Computed properties of ScZnAlO4 (Imma)

The starting structure is that of MgAl2O4 (Fd-3m), with half of the Al replaced by Sc and Mg replaced by Zn in one ordered arrangement.

VASP relaxed the cell in LDA, with PBE PAW potentials (O, Al, Sc_sv, Zn), a 520 eV cutoff, Gaussian smearing of 0.02 eV. That geometry also served for the hybrid B3LYP (VASP) and SCAN (VASP). A copy was also relaxed with the machine-learned potential SevenNet-l3i5.

Computing times, on virtual CPUs of a shared server
Method | k-points | One run
LDA (VASP) | 6×6×6 | 3.5 min on 4 CPUs
SCAN (VASP) | 6×6×6 | 17 min on 8 CPUs
B3LYP (VASP) | 3×3×3 | 13 min on 8 CPUs
SevenNet-l3i5 | n/a | 1.2 s on 1 CPU
One run is the wall time to compute the 14-atom cell from scratch, at fixed geometry with those k-points, plus any analysis of its bands, orbitals and charges, which differs between methods.

Property | Method and value
Band gap (eV) | LDA gives 3.52, B3LYP gives 5.78, SCAN gives 4.15
Formation energy (eV/atom) | LDA gives −3.118, SevenNet-l3i5 gives −2.721
Volume per atom (Å³) | LDA gives 10.33, SevenNet-l3i5 gives 10.99
Bulk modulus (GPa) | SevenNet-l3i5 gives 164
Harmonic-mean electron mass (m_e) | LDA gives 0.388

In LDA the gap is direct; the valence edge is mainly O p; the conduction edge is mainly O s and Zn s.

A sample of this composition has been made, with a cell that fits R-3m (quoted by Murat et al., 2011).

At 0 K, SevenNet-l3i5 finds no imaginary vibration at the zone centre.

data_ScZnAlO4
_symmetry_space_group_name_H-M 'Imma'
_symmetry_Int_Tables_number 74
_cell_length_a 5.789
_cell_length_b 5.993
_cell_length_c 8.339
_cell_angle_alpha 90
_cell_angle_beta 90
_cell_angle_gamma 90
loop_
_atom_site_label
_atom_site_fract_x
_atom_site_fract_y
_atom_site_fract_z
O1 0 0.5336 0.2483
O2 0.2393 0.75 0.0219
Al1 0.25 0.25 0.75
Sc1 0 0 0
Zn1 0 0.25 0.3753

Sc has 6 O at 2.05 to 2.08 Å; Al has 6 O at 1.90 to 1.94 Å; Zn has 4 O at 1.94 to 2.00 Å.